Relaxed structures: CaLa2Ag6

One point defect at a time was put into CaLa2Ag6: Ag vacancy; Ag interstitial. The perfect cell has 27 atoms. Its lattice was held, and the atoms relaxed.

CaLa2Ag6 (P6/mmm), relaxed in PBEsol:
{"group": "P6/mmm", "cell": {"a": 8.231, "c": 3.551}, "sites": [["Ag", "6k", 0, 0.3318, 0.5], ["Ca", "1a", 0, 0, 0], ["La", "2c", "1/3", "2/3", 0]]}

CaLa2Ag6 (P6/mmm), relaxed in r2SCAN+SOC:
{"group": "P6/mmm", "cell": {"a": 8.278, "c": 3.685}, "sites": [["Ag", "6k", 0, 0.3315, 0.5], ["Ca", "1a", 0, 0, 0], ["La", "2c", "1/3", "2/3", 0]]}

A neutral Ag vacancy in CaLa2Ag6 (P6/mmm), 27-atom cell, relaxed in r2SCAN:
{"group": "Amm2", "cell": {"a": 11.048, "b": 14.349, "c": 8.284}, "sites": [["Ag", "2a", 0, 0, 0.6594], ["Ag", "4c", 0.335, 0, 0.6675], ["Ag", "4c", 0.34, 0, 0.3316], ["Ag", "4d", 0, 0.1617, 0.171], ["Ag", "4d", 0, 0.1656, 0.8353], ["Ag", "8f", 0.3295, 0.1657, 0.8338], ["Ag", "8f", 0.3297, 0.1652, 0.166], ["Ca", "2b", 0.5, 0, 0.9973], ["Ca", "4c", 0.1677, 0, 0.9983], ["La", "4e", 0.5, 0.1696, 0.5006], ["La", "8f", 0.1673, 0.1662, 0.5009]]}

A neutral Ag vacancy in CaLa2Ag6 (P6/mmm), 27-atom cell, relaxed in PBEsol:
{"group": "Amm2", "cell": {"a": 10.653, "b": 14.257, "c": 8.231}, "sites": [["Ag", "2a", 0, 0, 0.661], ["Ag", "4c", 0.3378, 0, 0.667], ["Ag", "4c", 0.3511, 0, 0.3321], ["Ag", "4d", 0, 0.1626, 0.1692], ["Ag", "4d", 0, 0.1662, 0.8343], ["Ag", "8f", 0.3241, 0.1658, 0.8339], ["Ag", "8f", 0.3276, 0.165, 0.1668], ["Ca", "2b", 0.5, 0, 0.9947], ["Ca", "4c", 0.1674, 0, 0.0004], ["La", "4e", 0.5, 0.1734, 0.5043], ["La", "8f", 0.1668, 0.1639, 0.4988]]}

A neutral Ag vacancy in CaLa2Ag6 (P6/mmm), 27-atom cell, relaxed in r2SCAN+SOC:
{"group": "Amm2", "cell": {"a": 11.054, "b": 14.339, "c": 8.278}, "sites": [["Ag", "2b", 0.5, 0, 0.6591], ["Ag", "4c", 0.1602, 0, 0.3316], ["Ag", "4c", 0.1654, 0, 0.6674], ["Ag", "4e", 0.5, 0.1617, 0.1711], ["Ag", "4e", 0.5, 0.1655, 0.8354], ["Ag", "8f", 0.17, 0.1652, 0.166], ["Ag", "8f", 0.1704, 0.1658, 0.8338], ["Ca", "2a", 0, 0, 0.9971], ["Ca", "4c", 0.3323, 0, 0.9984], ["La", "4d", 0, 0.1694, 0.5006], ["La", "8f", 0.3327, 0.1664, 0.501]]}

A neutral Ag interstitial in CaLa2Ag6 (P6/mmm), 27-atom cell, relaxed in r2SCAN:
{"group": "Amm2", "cell": {"a": 11.048, "b": 14.349, "c": 8.284}, "sites": [["Ag", "2a", 0, 0, 0.3667], ["Ag", "4c", 0.125, 0, 0.695], ["Ag", "4c", 0.3563, 0, 0.3283], ["Ag", "4c", 0.3733, 0, 0.6559], ["Ag", "4d", 0, 0.156, 0.8269], ["Ag", "4d", 0, 0.1663, 0.1671], ["Ag", "8f", 0.3121, 0.1561, 0.8256], ["Ag", "8f", 0.3342, 0.1671, 0.163], ["Ca", "2b", 0.5, 0, 0.9983], ["Ca", "4c", 0.1665, 0, 0.0512], ["La", "4e", 0.5, 0.1842, 0.4872], ["La", "8f", 0.1678, 0.1769, 0.4813]]}

A neutral Ag interstitial in CaLa2Ag6 (P6/mmm), 27-atom cell, relaxed in PBEsol:
{"group": "Amm2", "cell": {"a": 10.653, "b": 14.257, "c": 8.231}, "sites": [["Ag", "2a", 0, 0, 0.3665], ["Ag", "4c", 0.1253, 0, 0.6953], ["Ag", "4c", 0.3578, 0, 0.3273], ["Ag", "4c", 0.3736, 0, 0.6543], ["Ag", "4d", 0, 0.1569, 0.8281], ["Ag", "4d", 0, 0.1667, 0.1674], ["Ag", "8f", 0.3092, 0.156, 0.8258], ["Ag", "8f", 0.3339, 0.1675, 0.1635], ["Ca", "2b", 0.5, 0, 0.995], ["Ca", "4c", 0.1662, 0, 0.0494], ["La", "4e", 0.5, 0.1842, 0.4881], ["La", "8f", 0.1678, 0.1753, 0.4824]]}

A neutral Ag interstitial in CaLa2Ag6 (P6/mmm), 27-atom cell, relaxed in r2SCAN+SOC:
{"group": "Amm2", "cell": {"a": 11.054, "b": 14.339, "c": 8.278}, "sites": [["Ag", "2a", 0, 0, 0.6333], ["Ag", "4c", 0.125, 0, 0.3053], ["Ag", "4c", 0.3562, 0, 0.6715], ["Ag", "4c", 0.3733, 0, 0.3439], ["Ag", "4d", 0, 0.1559, 0.1733], ["Ag", "4d", 0, 0.1663, 0.833], ["Ag", "8f", 0.3122, 0.1561, 0.1743], ["Ag", "8f", 0.3341, 0.1671, 0.8369], ["Ca", "2b", 0.5, 0, 0.0013], ["Ca", "4c", 0.1666, 0, 0.9489], ["La", "4e", 0.5, 0.1843, 0.5128], ["La", "8f", 0.1678, 0.177, 0.5188]]}
